Relaxed structures: TiNbSi2As2

One point defect at a time was put into TiNbSi2As2: Si vacancy; Nb-on-Ti antisite; As vacancy (next to 4 As, 4 Nb and 1 Ti). The perfect cell has 24 atoms. Its lattice was held, and the atoms relaxed.

TiNbSi2As2 (P4mm), relaxed in PBEsol+SOC (our DFT code):
{"group": "P4mm", "cell": {"a": 3.455, "c": 7.825}, "sites": [["As", "1a", 0, 0, 0.875], ["As", "1b", 0.5, 0.5, 0.6532], ["Nb", "1a", 0, 0, 0.5145], ["Si", "2c", 0, 0.5, 0.2544], ["Ti", "1b", 0.5, 0.5, 0.9994]]}

A neutral Si vacancy in TiNbSi2As2 (P4mm), 24-atom cell, relaxed in r2SCAN (our DFT code):
{"group": "Imm2", "cell": {"a": 6.961, "b": 6.961, "c": 15.772}, "sites": [["As", "4c", 0.2444, 0, 0.9292], ["As", "4c", 0.2487, 0.5, 0.9241], ["As", "4d", 0, 0.2469, 0.3089], ["As", "4d", 0, 0.2493, 0.8114], ["Nb", "4d", 0, 0.2494, 0.4919], ["Nb", "4d", 0, 0.2566, 0.9932], ["Si", "2a", 0, 0, 0.6217], ["Si", "2b", 0, 0.5, 0.1236], ["Si", "2b", 0, 0.5, 0.6208], ["Si", "8e", 0.2444, 0.245, 0.1214], ["Ti", "4c", 0.2437, 0.5, 0.7517], ["Ti", "4c", 0.2497, 0, 0.7515]]}

A neutral Si vacancy in TiNbSi2As2 (P4mm), 24-atom cell, relaxed in PBEsol (Quantum ESPRESSO):
{"group": "Imm2", "cell": {"a": 6.913, "b": 6.913, "c": 15.657}, "sites": [["As", "4c", 0.2454, 0, 0.9276], ["As", "4c", 0.2487, 0.5, 0.9238], ["As", "4d", 0, 0.2474, 0.3098], ["As", "4d", 0, 0.2497, 0.8119], ["Nb", "4d", 0, 0.2496, 0.492], ["Nb", "4d", 0, 0.2556, 0.993], ["Si", "2a", 0, 0, 0.622], ["Si", "2b", 0, 0.5, 0.1234], ["Si", "2b", 0, 0.5, 0.6215], ["Si", "8e", 0.2426, 0.2428, 0.1217], ["Ti", "4c", 0.2448, 0.5, 0.7516], ["Ti", "4c", 0.2497, 0, 0.7514]]}

A neutral Si vacancy in TiNbSi2As2 (P4mm), 24-atom cell, relaxed in PBEsol+SOC (our DFT code):
{"group": "Imm2", "cell": {"a": 6.91, "b": 6.91, "c": 15.649}, "sites": [["As", "4c", 0.2454, 0, 0.9275], ["As", "4c", 0.2486, 0.5, 0.9237], ["As", "4d", 0, 0.2474, 0.3098], ["As", "4d", 0, 0.2497, 0.8119], ["Nb", "4d", 0, 0.2496, 0.4919], ["Nb", "4d", 0, 0.2555, 0.9928], ["Si", "2a", 0, 0, 0.622], ["Si", "2b", 0, 0.5, 0.1235], ["Si", "2b", 0, 0.5, 0.6215], ["Si", "8e", 0.2425, 0.2427, 0.1217], ["Ti", "4c", 0.2448, 0.5, 0.7517], ["Ti", "4c", 0.2497, 0, 0.7515]]}

A neutral Nb-on-Ti antisite in TiNbSi2As2 (P4mm), 24-atom cell, relaxed in r2SCAN (our DFT code):
{"group": "I4mm", "cell": {"a": 6.961, "c": 15.772}, "sites": [["As", "2a", 0, 0, 0.1752], ["As", "2a", 0, 0, 0.6755], ["As", "4b", 0, 0.5, 0.1745], ["As", "8c", 0.2483, 0.2483, 0.0627], ["Nb", "2a", 0, 0, 0.4995], ["Nb", "8c", 0.25, 0.25, 0.743], ["Si", "8d", 0, 0.2496, 0.8725], ["Si", "8d", 0, 0.2516, 0.372], ["Ti", "2a", 0, 0, 0.9995], ["Ti", "4b", 0, 0.5, 0.4998]]}

A neutral Nb-on-Ti antisite in TiNbSi2As2 (P4mm), 24-atom cell, relaxed in PBEsol (Quantum ESPRESSO):
{"group": "I4mm", "cell": {"a": 6.913, "c": 15.657}, "sites": [["As", "2a", 0, 0, 0.1745], ["As", "2a", 0, 0, 0.675], ["As", "4b", 0, 0.5, 0.1738], ["As", "8c", 0.2481, 0.2481, 0.063], ["Nb", "2a", 0, 0, 0.4994], ["Nb", "8c", 0.2499, 0.2499, 0.7431], ["Si", "8d", 0, 0.2496, 0.8728], ["Si", "8d", 0, 0.2517, 0.372], ["Ti", "2a", 0, 0, 0.9993], ["Ti", "4b", 0, 0.5, 0.4996]]}

A neutral Nb-on-Ti antisite in TiNbSi2As2 (P4mm), 24-atom cell, relaxed in PBEsol+SOC (our DFT code):
{"group": "I4mm", "cell": {"a": 6.91, "c": 15.649}, "sites": [["As", "2a", 0, 0, 0.1744], ["As", "2a", 0, 0, 0.6749], ["As", "4b", 0, 0.5, 0.1737], ["As", "8c", 0.2481, 0.2481, 0.0631], ["Nb", "2a", 0, 0, 0.4995], ["Nb", "8c", 0.2499, 0.2499, 0.7429], ["Si", "8d", 0, 0.2496, 0.8728], ["Si", "8d", 0, 0.2517, 0.372], ["Ti", "2a", 0, 0, 0.9995], ["Ti", "4b", 0, 0.5, 0.4998]]}

A neutral As vacancy (next to 4 As, 4 Nb and 1 Ti) in TiNbSi2As2 (P4mm), 24-atom cell, relaxed in r2SCAN (our DFT code):
{"group": "I4mm", "cell": {"a": 6.961, "c": 15.772}, "sites": [["As", "2a", 0, 0, 0.1735], ["As", "4b", 0, 0.5, 0.1751], ["As", "8c", 0.2495, 0.2495, 0.5636], ["Nb", "8c", 0.2447, 0.2447, 0.2427], ["Si", "8d", 0, 0.2489, 0.8695], ["Si", "8d", 0, 0.2496, 0.3729], ["Ti", "2a", 0, 0, 0.5057], ["Ti", "2a", 0, 0, 0.999], ["Ti", "4b", 0, 0.5, 0.001]]}

A neutral As vacancy (next to 4 As, 4 Nb and 1 Ti) in TiNbSi2As2 (P4mm), 24-atom cell, relaxed in PBEsol (Quantum ESPRESSO):
{"group": "I4mm", "cell": {"a": 6.913, "c": 15.657}, "sites": [["As", "2a", 0, 0, 0.1724], ["As", "4b", 0, 0.5, 0.1741], ["As", "8c", 0.2497, 0.2497, 0.0639], ["Nb", "8c", 0.2457, 0.2457, 0.2425], ["Si", "8d", 0, 0.2491, 0.87], ["Si", "8d", 0, 0.2494, 0.373], ["Ti", "2a", 0, 0, 0.5063], ["Ti", "2a", 0, 0, 0.999], ["Ti", "4b", 0, 0.5, 0.0007]]}

A neutral As vacancy (next to 4 As, 4 Nb and 1 Ti) in TiNbSi2As2 (P4mm), 24-atom cell, relaxed in PBEsol+SOC (our DFT code):
{"group": "I4mm", "cell": {"a": 6.91, "c": 15.649}, "sites": [["As", "2a", 0, 0, 0.1723], ["As", "4b", 0, 0.5, 0.1741], ["As", "8c", 0.2496, 0.2496, 0.0639], ["Nb", "8c", 0.2456, 0.2456, 0.2424], ["Si", "8d", 0, 0.2491, 0.87], ["Si", "8d", 0, 0.2494, 0.373], ["Ti", "2a", 0, 0, 0.5065], ["Ti", "2a", 0, 0, 0.999], ["Ti", "4b", 0, 0.5, 0.0008]]}
